PbNb2O2F8 (P-1)

This crystal was modelled from PbV2O2F8 (P-1) by replacing V by Nb.

How was it computed?
VASP relaxed the cell in rev-vdW-DF2, with PBE PAW potentials (O, F, Nb_sv, Pb_d), a 520 eV cutoff, Gaussian smearing of 0.02 eV. That geometry also served for the hybrid HSE06 (VASP). A copy was also relaxed with r2SCAN+rVV10 (VASP).

Computing times, on virtual CPUs of a shared Intel Xeon server
Method | k-points | One run
rev-vdW-DF2 (VASP) | 6×5×4 | 4.4 min on 16 CPUs
r2SCAN+rVV10 (VASP) | 6×5×4 | 6.3 min on 16 CPUs
mTASK (VASP) | 6×5×4 | 35 min on 8 CPUs
DSH (VASP) | 3×3×2 | 13 min on 16 CPUs
HSE06 (VASP) | 4×3×3 | 37 min on 16 CPUs
HSE06+BSE (VASP) | 5×4×4 | 47 min on 16 CPUs
One run is the wall time to compute the 13-atom cell from scratch, at fixed geometry with those k-points, plus any analysis of its bands, orbitals and charges, which differs between methods. One run of DSH (VASP) leaves out the run for its permittivity. Semilocal runs correct the energies, forces and stresses of HSE06 (VASP) for a coarse k-mesh, and a single run's time leaves them out. The time of a method with +BSE in its name includes its semilocal bands and screening, but not the run whose gap it borrows.

An atom moved by 1.7 Å as the cell relaxed, so its bonds may not be those that it was built with. The cell's proportions changed by 79% as it relaxed. Spin-orbit coupling is left out of the properties listed below, though the crystal holds Pb. The HSE06 k-mesh is coarse, which can put its gap about 0.05 eV off.

What does the calculation predict?
Property | rev-vdW-DF2 | HSE06 | r2SCAN+rVV10
Band gap (eV) | 4.06 | 5.50 | 4.33
Formation energy (eV/atom) | −2.977 | n/a | −3.130
Volume per atom (Å³) | 18.29 | n/a | 17.57
Harmonic-mean hole mass (m_e) | n/a | n/a | 1.74

In rev-vdW-DF2 the gap is indirect; the valence edge is mainly O p, Pb s and F p; the conduction edge is mainly Nb d. The hybrid DSH in the program VASP disagrees on the band gap, giving 7.77 eV. Local-orbital LDA in the program SIESTA has no result, as it relaxes the parent to another structure. Excitons were added by the Bethe-Salpeter equation (HSE06+BSE, in VASP), on PBEsol bands moved rigidly to the gap of HSE06. In tests, such excitons' binding energies lay up to 35% above those of published calculations. The ions are held still. In a polar crystal their screening weakens the real binding, at times severalfold if it is well under 1 eV. The equation's k-mesh and limited bands can put its refractive index 5% off, or 10% near the absorption edge. HSE06's gap is often 1 to 3 eV too narrow in a wide-gap crystal, and about 1 eV in a thin film, which puts the excitons too low by as much, and an index up to 15% too high. In HSE06+BSE, the lowest direct exciton's binding energy is 2.75 eV, the lowest bright exciton's energy is 4.01 eV and the mean refractive index at 589 nm is 1.75. The binding energy counts from the smallest direct gap, and that exciton is dark or weak.

Where are the atoms?
data_PbNb2O2F8
_symmetry_space_group_name_H-M 'P-1'
_symmetry_Int_Tables_number 2
_cell_length_a 6.753
_cell_length_b 6.781
_cell_length_c 6.869
_cell_angle_alpha 60.51
_cell_angle_beta 60.86
_cell_angle_gamma 81
loop_
_atom_site_label
_atom_site_fract_x
_atom_site_fract_y
_atom_site_fract_z
O1 0.1111 0.796 0.3521
F1 0.7698 0.1413 0.3315
F2 0.4351 0.0955 0.7901
F3 0.4443 0.4712 0.3634
F4 0.0994 0.4302 0.803
Nb1 0.2921 0.6947 0.4857
Pb1 0 0 0